Relaxed structures: Ba2Au4Zn3Ga

Biaxial strain was applied to Ba2Au4Zn3Ga in the (001) plane. Positive strain is tensile. The atoms and the rest of the lattice relaxed, so that the only stress is the imposed one.

Ba2Au4Zn3Ga (P-4m2), relaxed in PBEsol (VASP):
{"group": "P-4m2", "cell": {"a": 4.665, "c": 10.11}, "sites": [["Au", "1a", 0, 0, 0], ["Au", "1b", 0.5, 0.5, 0], ["Au", "2g", 0, 0.5, 0.62], ["Ba", "2g", 0, 0.5, 0.2454], ["Ga", "1d", 0, 0, 0.5], ["Zn", "1c", 0.5, 0.5, 0.5], ["Zn", "2g", 0, 0.5, 0.8784]]}

Ba2Au4Zn3Ga (P-4m2), +1.5% biaxial strain in the (001) plane, relaxed in r2SCAN (VASP):
{"group": "P-4m2", "cell": {"a": 4.813, "c": 9.912}, "sites": [["Au", "1a", 0, 0, 0], ["Au", "1b", 0.5, 0.5, 0], ["Au", "2g", 0, 0.5, 0.6149], ["Ba", "2g", 0, 0.5, 0.2445], ["Ga", "1d", 0, 0, 0.5], ["Zn", "1c", 0.5, 0.5, 0.5], ["Zn", "2g", 0, 0.5, 0.8811]]}

Ba2Au4Zn3Ga (P-4m2), +1.5% biaxial strain in the (001) plane, relaxed in PBEsol (VASP):
{"group": "P-4m2", "cell": {"a": 4.735, "c": 9.872}, "sites": [["Au", "1a", 0, 0, 0], ["Au", "1b", 0.5, 0.5, 0], ["Au", "2g", 0, 0.5, 0.6164], ["Ba", "2g", 0, 0.5, 0.2445], ["Ga", "1d", 0, 0, 0.5], ["Zn", "1c", 0.5, 0.5, 0.5], ["Zn", "2g", 0, 0.5, 0.8803]]}

Ba2Au4Zn3Ga (P-4m2), +3% biaxial strain in the (001) plane, relaxed in r2SCAN (VASP):
{"group": "P-4m2", "cell": {"a": 4.884, "c": 9.747}, "sites": [["Au", "1a", 0, 0, 0], ["Au", "1b", 0.5, 0.5, 0], ["Au", "2g", 0, 0.5, 0.6131], ["Ba", "2g", 0, 0.5, 0.2438], ["Ga", "1d", 0, 0, 0.5], ["Zn", "1c", 0.5, 0.5, 0.5], ["Zn", "2g", 0, 0.5, 0.8838]]}

Ba2Au4Zn3Ga (P-4m2), +3% biaxial strain in the (001) plane, relaxed in PBEsol (VASP):
{"group": "P-4m2", "cell": {"a": 4.805, "c": 9.684}, "sites": [["Au", "1a", 0, 0, 0], ["Au", "1b", 0.5, 0.5, 0], ["Au", "2g", 0, 0.5, 0.614], ["Ba", "2g", 0, 0.5, 0.2437], ["Ga", "1d", 0, 0, 0.5], ["Zn", "1c", 0.5, 0.5, 0.5], ["Zn", "2g", 0, 0.5, 0.8832]]}

Ba2Au4Zn3Ga (P-4m2), +4.5% biaxial strain in the (001) plane, relaxed in r2SCAN (VASP):
{"group": "P-4m2", "cell": {"a": 4.955, "c": 9.608}, "sites": [["Au", "1a", 0, 0, 0], ["Au", "1b", 0.5, 0.5, 0], ["Au", "2g", 0, 0.5, 0.6116], ["Ba", "2g", 0, 0.5, 0.2436], ["Ga", "1d", 0, 0, 0.5], ["Zn", "1c", 0.5, 0.5, 0.5], ["Zn", "2g", 0, 0.5, 0.8859]]}

Ba2Au4Zn3Ga (P-4m2), +4.5% biaxial strain in the (001) plane, relaxed in PBEsol (VASP):
{"group": "P-4m2", "cell": {"a": 4.875, "c": 9.537}, "sites": [["Au", "1a", 0, 0, 0], ["Au", "1b", 0.5, 0.5, 0], ["Au", "2g", 0, 0.5, 0.6121], ["Ba", "2g", 0, 0.5, 0.2434], ["Ga", "1d", 0, 0, 0.5], ["Zn", "1c", 0.5, 0.5, 0.5], ["Zn", "2g", 0, 0.5, 0.8854]]}

Ba2Au4Zn3Ga (P-4m2), +4.5% biaxial strain in the (001) plane, other dimensions held, relaxed in r2SCAN (VASP):
{"group": "P-4m2", "cell": {"a": 4.955, "c": 10.114}, "sites": [["Au", "1a", 0, 0, 0], ["Au", "1b", 0.5, 0.5, 0], ["Au", "2g", 0, 0.5, 0.6125], ["Ba", "2g", 0, 0.5, 0.2426], ["Ga", "1d", 0, 0, 0.5], ["Zn", "1c", 0.5, 0.5, 0.5], ["Zn", "2g", 0, 0.5, 0.8826]]}

Ba2Au4Zn3Ga (P-4m2), +4.5% biaxial strain in the (001) plane, other dimensions held, relaxed in PBEsol (VASP):
{"group": "P-4m2", "cell": {"a": 4.875, "c": 10.11}, "sites": [["Au", "1a", 0, 0, 0], ["Au", "1b", 0.5, 0.5, 0], ["Au", "2g", 0, 0.5, 0.6142], ["Ba", "2g", 0, 0.5, 0.2418], ["Ga", "1d", 0, 0, 0.5], ["Zn", "1c", 0.5, 0.5, 0.5], ["Zn", "2g", 0, 0.5, 0.883]]}
